Relaxed structures: CaCd2P2

In CaCd2P2, one P atom in 12 was replaced by C, As or Sn. All runs used one cell of 30 atoms, in which the atoms and the lattice relaxed.

CaCd2P2 (P-3m1), relaxed in revTPSS (VASP):
{"group": "P-3m1", "cell": {"a": 4.283, "c": 6.984}, "sites": [["Ca", "1a", 0, 0, 0], ["Cd", "2d", "1/3", "2/3", 0.6335], ["P", "2d", "1/3", "2/3", 0.2373]]}

CaCd2P2 (P-3m1), relaxed in LDA (CP2K):
{"group": "P-3m1", "cell": {"a": 4.218, "c": 6.869}, "sites": [["Ca", "1a", 0, 0, 0], ["Cd", "2d", "1/3", "2/3", 0.6365], ["P", "2d", "1/3", "2/3", 0.2359]]}

C substituting for P in CaCd2P2 (P-3m1), 1 in 12, relaxed in PBEsol (GPAW):
{"group": "P31m", "cell": {"a": 7.267, "c": 13.854}, "sites": [["C", "1a", 0, 0, 0.6148], ["Ca", "3c", 0, 0.6665, 0.9978], ["Ca", "3c", 0, 0.6855, 0.508], ["Cd", "1a", 0, 0, 0.3195], ["Cd", "1a", 0, 0, 0.8139], ["Cd", "2b", "1/3", "2/3", 0.3226], ["Cd", "2b", "1/3", "2/3", 0.8135], ["Cd", "3c", 0, 0.2992, 0.6732], ["Cd", "3c", 0, 0.334, 0.1832], ["P", "1a", 0, 0, 0.1204], ["P", "2b", "1/3", "2/3", 0.1202], ["P", "2b", "1/3", "2/3", 0.6228], ["P", "3c", 0, 0.3327, 0.8793], ["P", "3c", 0, 0.3348, 0.3829]]}

C substituting for P in CaCd2P2 (P-3m1), 1 in 12, relaxed in revTPSS (VASP):
{"group": "P31m", "cell": {"a": 7.333, "c": 13.953}, "sites": [["C", "1a", 0, 0, 0.3866], ["Ca", "3c", 0, 0.314, 0.4918], ["Ca", "3c", 0, 0.3335, 0.0021], ["Cd", "1a", 0, 0, 0.1875], ["Cd", "1a", 0, 0, 0.682], ["Cd", "2b", "1/3", "2/3", 0.1888], ["Cd", "2b", "1/3", "2/3", 0.6797], ["Cd", "3c", 0, 0.6661, 0.8145], ["Cd", "3c", 0, 0.6998, 0.3245], ["P", "1a", 0, 0, 0.8804], ["P", "2b", "1/3", "2/3", 0.379], ["P", "2b", "1/3", "2/3", 0.8806], ["P", "3c", 0, 0.6647, 0.6161], ["P", "3c", 0, 0.6671, 0.1202]]}

C substituting for P in CaCd2P2 (P-3m1), 1 in 12, relaxed in LDA (CP2K):
{"group": "P31m", "cell": {"a": 7.22, "c": 13.731}, "sites": [["C", "1a", 0, 0, 0.6145], ["Ca", "3c", 0, 0.6664, 0.9978], ["Ca", "3c", 0, 0.6859, 0.508], ["Cd", "1a", 0, 0, 0.3192], ["Cd", "1a", 0, 0, 0.815], ["Cd", "2b", "1/3", "2/3", 0.3219], ["Cd", "2b", "1/3", "2/3", 0.8123], ["Cd", "3c", 0, 0.2994, 0.6736], ["Cd", "3c", 0, 0.3339, 0.1838], ["P", "1a", 0, 0, 0.1187], ["P", "2b", "1/3", "2/3", 0.1185], ["P", "2b", "1/3", "2/3", 0.6209], ["P", "3c", 0, 0.3331, 0.8805], ["P", "3c", 0, 0.3352, 0.3846]]}

As substituting for P in CaCd2P2 (P-3m1), 1 in 12, relaxed in PBEsol (GPAW):
{"group": "P31m", "cell": {"a": 7.371, "c": 13.884}, "sites": [["As", "1a", 0, 0, 0.6173], ["Ca", "3c", 0, 0.6618, 0.4987], ["Ca", "3c", 0, 0.6668, 0.0005], ["Cd", "1a", 0, 0, 0.319], ["Cd", "1a", 0, 0, 0.8199], ["Cd", "2b", "1/3", "2/3", 0.318], ["Cd", "2b", "1/3", "2/3", 0.8202], ["Cd", "3c", 0, 0.3332, 0.1807], ["Cd", "3c", 0, 0.3397, 0.6828], ["P", "1a", 0, 0, 0.1196], ["P", "2b", "1/3", "2/3", 0.1195], ["P", "2b", "1/3", "2/3", 0.6195], ["P", "3c", 0, 0.3329, 0.3794], ["P", "3c", 0, 0.3337, 0.8812]]}

As substituting for P in CaCd2P2 (P-3m1), 1 in 12, relaxed in revTPSS (VASP):
{"group": "P31m", "cell": {"a": 7.436, "c": 13.994}, "sites": [["As", "1a", 0, 0, 0.6169], ["Ca", "3c", 0, 0.6622, 0.4987], ["Ca", "3c", 0, 0.6668, 0.0004], ["Cd", "1a", 0, 0, 0.3167], ["Cd", "1a", 0, 0, 0.8178], ["Cd", "2b", "1/3", "2/3", 0.3159], ["Cd", "2b", "1/3", "2/3", 0.8179], ["Cd", "3c", 0, 0.3332, 0.1829], ["Cd", "3c", 0, 0.3392, 0.6848], ["P", "1a", 0, 0, 0.1186], ["P", "2b", "1/3", "2/3", 0.1185], ["P", "2b", "1/3", "2/3", 0.6185], ["P", "3c", 0, 0.3328, 0.3804], ["P", "3c", 0, 0.3338, 0.8822]]}

As substituting for P in CaCd2P2 (P-3m1), 1 in 12, relaxed in LDA (CP2K):
{"group": "P31m", "cell": {"a": 7.322, "c": 13.764}, "sites": [["As", "1a", 0, 0, 0.6158], ["Ca", "3c", 0, 0.6623, 0.4989], ["Ca", "3c", 0, 0.6668, 0.0004], ["Cd", "1a", 0, 0, 0.3181], ["Cd", "1a", 0, 0, 0.8189], ["Cd", "2b", "1/3", "2/3", 0.3174], ["Cd", "2b", "1/3", "2/3", 0.8195], ["Cd", "3c", 0, 0.3333, 0.1815], ["Cd", "3c", 0, 0.3389, 0.6833], ["P", "1a", 0, 0, 0.1179], ["P", "2b", "1/3", "2/3", 0.1179], ["P", "2b", "1/3", "2/3", 0.618], ["P", "3c", 0, 0.3328, 0.3811], ["P", "3c", 0, 0.3336, 0.8828]]}

Sn substituting for P in CaCd2P2 (P-3m1), 1 in 12, relaxed in PBEsol (GPAW):
{"group": "P31m", "cell": {"a": 7.401, "c": 13.972}, "sites": [["Ca", "3c", 0, 0.3317, 0.9995], ["Ca", "3c", 0, 0.3507, 0.5037], ["Cd", "1a", 0, 0, 0.1804], ["Cd", "1a", 0, 0, 0.6803], ["Cd", "2b", "1/3", "2/3", 0.1777], ["Cd", "2b", "1/3", "2/3", 0.6844], ["Cd", "3c", 0, 0.6556, 0.3151], ["Cd", "3c", 0, 0.6667, 0.8205], ["P", "1a", 0, 0, 0.8794], ["P", "2b", "1/3", "2/3", 0.3775], ["P", "2b", "1/3", "2/3", 0.8804], ["P", "3c", 0, 0.6648, 0.1161], ["P", "3c", 0, 0.6681, 0.6229], ["Sn", "1a", 0, 0, 0.3868]]}

Sn substituting for P in CaCd2P2 (P-3m1), 1 in 12, relaxed in revTPSS (VASP):
{"group": "P31m", "cell": {"a": 7.464, "c": 14.086}, "sites": [["Ca", "3c", 0, 0.6495, 0.4961], ["Ca", "3c", 0, 0.6682, 0.0005], ["Cd", "1a", 0, 0, 0.3168], ["Cd", "1a", 0, 0, 0.8174], ["Cd", "2b", "1/3", "2/3", 0.3135], ["Cd", "2b", "1/3", "2/3", 0.8201], ["Cd", "3c", 0, 0.3335, 0.1818], ["Cd", "3c", 0, 0.3428, 0.687], ["P", "1a", 0, 0, 0.1198], ["P", "2b", "1/3", "2/3", 0.1187], ["P", "2b", "1/3", "2/3", 0.6217], ["P", "3c", 0, 0.3314, 0.3783], ["P", "3c", 0, 0.3355, 0.8849], ["Sn", "1a", 0, 0, 0.6126]]}

Sn substituting for P in CaCd2P2 (P-3m1), 1 in 12, relaxed in LDA (CP2K):
{"group": "P31m", "cell": {"a": 7.351, "c": 13.847}, "sites": [["Ca", "3c", 0, 0.6499, 0.4965], ["Ca", "3c", 0, 0.6681, 0.0004], ["Cd", "1a", 0, 0, 0.3178], ["Cd", "1a", 0, 0, 0.8183], ["Cd", "2b", "1/3", "2/3", 0.3153], ["Cd", "2b", "1/3", "2/3", 0.8214], ["Cd", "3c", 0, 0.3336, 0.1804], ["Cd", "3c", 0, 0.3432, 0.6854], ["P", "1a", 0, 0, 0.1191], ["P", "2b", "1/3", "2/3", 0.1182], ["P", "2b", "1/3", "2/3", 0.6209], ["P", "3c", 0, 0.3313, 0.3791], ["P", "3c", 0, 0.3351, 0.8854], ["Sn", "1a", 0, 0, 0.6117]]}
